Orthorhombic MgSn2ZnSe4 from first principles

This crystal was derived from MgSn2ZnO4 (Amm2; itself made from SnO by substitution) by replacing O by Se.

rev-vdW-DF2: plane-wave DFT (VASP), gave the structure

Computing times, on virtual CPUs of a shared server
Method | k-points | One run
rev-vdW-DF2 (VASP) | 8×5×5 | not given
r2SCAN (GPAW) | 8×5×5 | 3.9 min on 8 CPUs
HSEsol (VASP) | 4×3×3 | not given
One run is the wall time to compute the 8-atom cell from scratch, at fixed geometry with those k-points, plus any analysis of its bands, orbitals and charges, which differs between methods.

An atom moved by 1.7 Å as the cell relaxed, so its bonds may not be those that it was built with. The cell's proportions changed by 46% as it relaxed. The density of states is a broadened average over interpolated bands, and can be 20% or more from the value at the Fermi level itself.

data_MgSn2ZnSe4
_symmetry_space_group_name_H-M 'Amm2'
_symmetry_Int_Tables_number 38
_cell_length_a 4.019
_cell_length_b 11.466
_cell_length_c 8.829
_cell_angle_alpha 90
_cell_angle_beta 90
_cell_angle_gamma 90
loop_
_atom_site_label
_atom_site_fract_x
_atom_site_fract_y
_atom_site_fract_z
Se1 0.5 0 0.3027
Se2 0 0.2907 0.1156
Se3 0.5 0 0.8919
Mg1 0 0 0.1151
Zn1 0 0 0.696
Sn1 0.5 0.2362 0.3815

Method | Formation energy (eV/atom) | Volume per atom (Å³) | Density of states at E_F (states/eV per atom)
rev-vdW-DF2 | −0.595 | 25.43 | 0.07

It has no band gap in rev-vdW-DF2.